Relaxed structures: La4PdPtN4

In La4PdPtN4, every La atom was replaced by Y, Ce, Pr or Lu. Each began in the structure of La4PdPtN4, and the atoms and the lattice relaxed within its symmetry.

Y4PdPtN4 (Cmmm), relaxed in PBEsol (VASP):
{"group": "Cmmm", "cell": {"a": 4.825, "b": 12.594, "c": 4.825}, "sites": [["N", "4i", 0, 0.1647, 0], ["N", "4j", 0, 0.3356, 0.5], ["Pd", "2a", 0, 0, 0], ["Pt", "2c", 0, 0.5, 0.5], ["Y", "4i", 0, 0.3453, 0], ["Y", "4j", 0, 0.1549, 0.5]]}

Ce4PdPtN4 (Cmmm), relaxed in PBEsol (VASP):
{"group": "Cmmm", "cell": {"a": 5.017, "b": 12.433, "c": 5.018}, "sites": [["Ce", "4i", 0, 0.35, 0], ["Ce", "4j", 0, 0.1507, 0.5], ["N", "4i", 0, 0.1655, 0], ["N", "4j", 0, 0.3357, 0.5], ["Pd", "2a", 0, 0, 0], ["Pt", "2c", 0, 0.5, 0.5]]}

Lu4PdPtN4 (Cmmm), relaxed in PBEsol (VASP):
{"group": "Cmmm", "cell": {"a": 4.685, "b": 12.517, "c": 4.685}, "sites": [["Lu", "4i", 0, 0.3441, 0], ["Lu", "4j", 0, 0.1561, 0.5], ["N", "4i", 0, 0.1657, 0], ["N", "4j", 0, 0.3345, 0.5], ["Pd", "2a", 0, 0, 0], ["Pt", "2c", 0, 0.5, 0.5]]}

Y4PdPtN4 (Cmmm), held on the lattice of La4PdPtN4, relaxed in r2SCAN (VASP):
{"group": "Cmmm", "cell": {"a": 5.277, "b": 12.823, "c": 5.276}, "sites": [["N", "4i", 0, 0.166, 0], ["N", "4j", 0, 0.335, 0.5], ["Pd", "2a", 0, 0, 0], ["Pt", "2c", 0, 0.5, 0.5], ["Y", "4i", 0, 0.3417, 0], ["Y", "4j", 0, 0.1587, 0.5]]}

Y4PdPtN4 (Cmmm), held on the lattice of La4PdPtN4, relaxed in PBEsol (VASP):
{"group": "Cmmm", "cell": {"a": 5.231, "b": 12.65, "c": 5.232}, "sites": [["N", "4i", 0, 0.1651, 0], ["N", "4j", 0, 0.3357, 0.5], ["Pd", "2a", 0, 0, 0], ["Pt", "2c", 0, 0.5, 0.5], ["Y", "4i", 0, 0.3422, 0], ["Y", "4j", 0, 0.1581, 0.5]]}
